Relaxed structures: Ge3Si3N8

Biaxial strain was applied to Ge3Si3N8 in the (0001) plane. Positive strain is tensile. Indices refer to the conventional cell of the ordered crystal (R-3m). On the cubic axes of the simpler crystal in which Si and Ge aren't told apart, (0001) is of the type {111}. The atoms and the rest of the lattice relaxed, so that the only stress is the imposed one.

Ge3Si3N8 (R-3m), +0.5% biaxial strain in the (0001) plane, relaxed in PBE (GPAW):
{"group": "R-3m", "cell": {"a": 5.733, "c": 13.946}, "sites": [["Ge", "9e", 0, 0.5, 0], ["N", "6c", 0, 0, 0.2546], ["N", "18h", 0.0163, 0.5082, 0.2479], ["Si", "3b", 0, 0, 0.5], ["Si", "6c", 0, 0, 0.1261]]}

Ge3Si3N8 (R-3m), +1% biaxial strain in the (0001) plane, relaxed in PBE (GPAW):
{"group": "R-3m", "cell": {"a": 5.761, "c": 13.927}, "sites": [["Ge", "9e", 0, 0.5, 0], ["N", "6c", 0, 0, 0.2546], ["N", "18h", 0.0165, 0.5082, 0.248], ["Si", "3b", 0, 0, 0.5], ["Si", "6c", 0, 0, 0.126]]}

Ge3Si3N8 (R-3m), +1.5% biaxial strain in the (0001) plane, relaxed in PBE (GPAW):
{"group": "R-3m", "cell": {"a": 5.79, "c": 13.908}, "sites": [["Ge", "9e", 0, 0.5, 0], ["N", "6c", 0, 0, 0.2546], ["N", "18h", 0.0166, 0.5083, 0.2481], ["Si", "3b", 0, 0, 0.5], ["Si", "6c", 0, 0, 0.1259]]}

Ge3Si3N8 (R-3m), +1.5% biaxial strain in the (0001) plane, other dimensions held, relaxed in PBE (GPAW):
{"group": "R-3m", "cell": {"a": 5.79, "c": 13.965}, "sites": [["Ge", "9e", 0, 0.5, 0], ["N", "6c", 0, 0, 0.2546], ["N", "18h", 0.0167, 0.5084, 0.2481], ["Si", "3b", 0, 0, 0.5], ["Si", "6c", 0, 0, 0.126]]}
